Relaxed structures: NdCoAsO

Films of NdCoAsO with (101) faces were cut to different thicknesses. Each has the bulk's composition, and bare surfaces. The in-plane lattice was held at the bulk's, and all atoms relaxed.

NdCoAsO (P4/nmm), spin-polarized, relaxed in PBEsol (our DFT code):
{"group": "P4/nmm", "origin": 2, "cell": {"a": 3.889, "c": 8.162}, "sites": [["As", "2c", 0.25, 0.25, 0.1502], ["Co", "2a", 0.25, 0.75, 0], ["Nd", "2c", 0.25, 0.25, 0.6447], ["O", "2b", 0.25, 0.75, 0.5]]}

NdCoAsO (P4/nmm), spin-polarized, relaxed in r2SCAN (VASP):
{"group": "P4/nmm", "origin": 2, "cell": {"a": 3.992, "c": 8.311}, "sites": [["As", "2c", 0.25, 0.25, 0.1397], ["Co", "2a", 0.25, 0.75, 0], ["Nd", "2c", 0.25, 0.25, 0.6401], ["O", "2b", 0.25, 0.75, 0.5]]}

The (101) surface of NdCoAsO (P4/nmm), 3.5 Å film, spin-polarized, relaxed in PBEsol (our DFT code):
8
Lattice="9.0407 0 0 0 3.8889 0 0 0 15.8098" pbc="T T F"
As 7.537 0 6.314
O 3.793 0 7.076
Co 7.681 1.944 7.235
Nd 4.728 1.944 7.62
Nd 1.804 0 8.189
Co 7.892 0 8.575
O 2.739 1.944 8.734
As 8.035 1.944 9.495
